Relaxed structures: GdOs2Si2

In GdOs2Si2, one Os atom in 10 was replaced by Fe, Ru or Au. All runs used one cell of 25 atoms, in which the atoms and the lattice relaxed.

GdOs2Si2 (I4/mmm), spin-polarized, relaxed in PBEsol:
{"group": "I4/mmm", "cell": {"a": 4.13, "c": 9.703}, "sites": [["Gd", "2a", 0, 0, 0], ["Os", "4d", 0, 0.5, 0.25], ["Si", "4e", 0, 0, 0.3723]]}

GdOs2Si2 (I4/mmm), spin-polarized, relaxed in HSEsol:
{"group": "I4/mmm", "cell": {"a": 4.159, "c": 9.536}, "sites": [["Gd", "2a", 0, 0, 0], ["Os", "4d", 0, 0.5, 0.25], ["Si", "4e", 0, 0, 0.3674]]}

GdOs2Si2 (I4/mmm), spin-polarized, relaxed in HSE06:
{"group": "I4/mmm", "cell": {"a": 4.184, "c": 9.598}, "sites": [["Gd", "2a", 0, 0, 0], ["Os", "4d", 0, 0.5, 0.25], ["Si", "4e", 0, 0, 0.3669]]}

Fe substituting for Os in GdOs2Si2 (I4/mmm), 1 in 10, spin-polarized, relaxed in PBEsol:
{"group": "I-4", "cell": {"a": 9.189, "c": 9.698}, "sites": [["Fe", "2b", 0, 0, 0.5], ["Gd", "2d", 0, 0.5, 0.75], ["Gd", "8g", 0.0993, 0.8009, 0.2507], ["Os", "2a", 0, 0, 0], ["Os", "8g", 0.0998, 0.2987, 0.5002], ["Os", "8g", 0.1016, 0.3005, 0.999], ["Si", "4f", 0, 0.5, 0.1222], ["Si", "8g", 0.0967, 0.8066, 0.6204], ["Si", "8g", 0.0996, 0.8, 0.8768]]}

Fe substituting for Os in GdOs2Si2 (I4/mmm), 1 in 10, spin-polarized, relaxed in HSEsol:
{"group": "I-4", "cell": {"a": 9.225, "c": 9.654}, "sites": [["Fe", "2b", 0, 0, 0.5], ["Gd", "2d", 0, 0.5, 0.75], ["Gd", "8g", 0.1001, 0.7999, 0.2491], ["Os", "2a", 0, 0, 0], ["Os", "8g", 0.0985, 0.3007, 0.9997], ["Os", "8g", 0.0988, 0.2955, 0.4999], ["Si", "4f", 0, 0.5, 0.1187], ["Si", "8g", 0.1012, 0.7973, 0.621], ["Si", "8g", 0.1012, 0.7998, 0.8819]]}

Fe substituting for Os in GdOs2Si2 (I4/mmm), 1 in 10, spin-polarized, relaxed in HSE06:
{"group": "I-4", "cell": {"a": 9.291, "c": 9.706}, "sites": [["Fe", "2b", 0, 0, 0.5], ["Gd", "2d", 0, 0.5, 0.75], ["Gd", "8g", 0.0999, 0.8001, 0.2494], ["Os", "2a", 0, 0, 0], ["Os", "8g", 0.0982, 0.3006, 0.9999], ["Os", "8g", 0.099, 0.2955, 0.4998], ["Si", "4f", 0, 0.5, 0.118], ["Si", "8g", 0.1012, 0.7998, 0.8827], ["Si", "8g", 0.1016, 0.7961, 0.6204]]}

Ru substituting for Os in GdOs2Si2 (I4/mmm), 1 in 10, spin-polarized, relaxed in PBEsol:
{"group": "I-4", "cell": {"a": 9.236, "c": 9.692}, "sites": [["Gd", "2d", 0, 0.5, 0.75], ["Gd", "8g", 0.0999, 0.8002, 0.2506], ["Os", "2a", 0, 0, 0], ["Os", "8g", 0.1003, 0.2999, 0.0001], ["Os", "8g", 0.1003, 0.3003, 0.5], ["Ru", "2b", 0, 0, 0.5], ["Si", "4f", 0, 0.5, 0.1223], ["Si", "8g", 0.0994, 0.8008, 0.6211], ["Si", "8g", 0.0997, 0.8002, 0.8774]]}

Ru substituting for Os in GdOs2Si2 (I4/mmm), 1 in 10, spin-polarized, relaxed in HSEsol:
{"group": "I-4", "cell": {"a": 9.298, "c": 9.529}, "sites": [["Gd", "2d", 0, 0.5, 0.75], ["Gd", "8g", 0.0998, 0.8004, 0.2508], ["Os", "2a", 0, 0, 0], ["Os", "8g", 0.1001, 0.2999, 0.0001], ["Os", "8g", 0.1003, 0.3001, 0.5], ["Ru", "2b", 0, 0, 0.5], ["Si", "4f", 0, 0.5, 0.1177], ["Si", "8g", 0.0995, 0.8006, 0.6161], ["Si", "8g", 0.0997, 0.8003, 0.8822]]}

Ru substituting for Os in GdOs2Si2 (I4/mmm), 1 in 10, spin-polarized, relaxed in HSE06:
{"group": "I-4", "cell": {"a": 9.355, "c": 9.59}, "sites": [["Gd", "2d", 0, 0.5, 0.75], ["Gd", "8g", 0.0998, 0.8004, 0.2508], ["Os", "2a", 0, 0, 0], ["Os", "8g", 0.1001, 0.2999, 0.0001], ["Os", "8g", 0.1003, 0.3001, 0.5], ["Ru", "2b", 0, 0, 0.5], ["Si", "4f", 0, 0.5, 0.1172], ["Si", "8g", 0.0995, 0.8005, 0.6156], ["Si", "8g", 0.0997, 0.8003, 0.8828]]}

Au substituting for Os in GdOs2Si2 (I4/mmm), 1 in 10, spin-polarized, relaxed in PBEsol:
{"group": "I-4", "cell": {"a": 9.222, "c": 9.781}, "sites": [["Au", "2b", 0, 0, 0.5], ["Gd", "2d", 0, 0.5, 0.75], ["Gd", "8g", 0.1, 0.7985, 0.2483], ["Os", "2a", 0, 0, 0], ["Os", "8g", 0.0975, 0.3004, 0.0009], ["Os", "8g", 0.0992, 0.2962, 0.4994], ["Si", "4f", 0, 0.5, 0.1228], ["Si", "8g", 0.1013, 0.7996, 0.8793], ["Si", "8g", 0.1043, 0.7899, 0.6287]]}

Au substituting for Os in GdOs2Si2 (I4/mmm), 1 in 10, spin-polarized, relaxed in HSEsol:
{"group": "I-4", "cell": {"a": 9.241, "c": 9.691}, "sites": [["Au", "2b", 0, 0, 0.5], ["Gd", "2d", 0, 0.5, 0.75], ["Gd", "8g", 0.1002, 0.7981, 0.248], ["Os", "2a", 0, 0, 0], ["Os", "8g", 0.0968, 0.3007, 0.0009], ["Os", "8g", 0.0988, 0.295, 0.4996], ["Si", "4f", 0, 0.5, 0.1192], ["Si", "8g", 0.1018, 0.7997, 0.8828], ["Si", "8g", 0.105, 0.7887, 0.6263]]}

Au substituting for Os in GdOs2Si2 (I4/mmm), 1 in 10, spin-polarized, relaxed in HSE06:
{"group": "I-4", "cell": {"a": 9.299, "c": 9.752}, "sites": [["Au", "2b", 0, 0, 0.5], ["Gd", "2d", 0, 0.5, 0.75], ["Gd", "8g", 0.1002, 0.7979, 0.248], ["Os", "2a", 0, 0, 0], ["Os", "8g", 0.0967, 0.3007, 0.0009], ["Os", "8g", 0.0988, 0.295, 0.4996], ["Si", "4f", 0, 0.5, 0.1186], ["Si", "8g", 0.1019, 0.7997, 0.8833], ["Si", "8g", 0.1053, 0.7883, 0.6259]]}
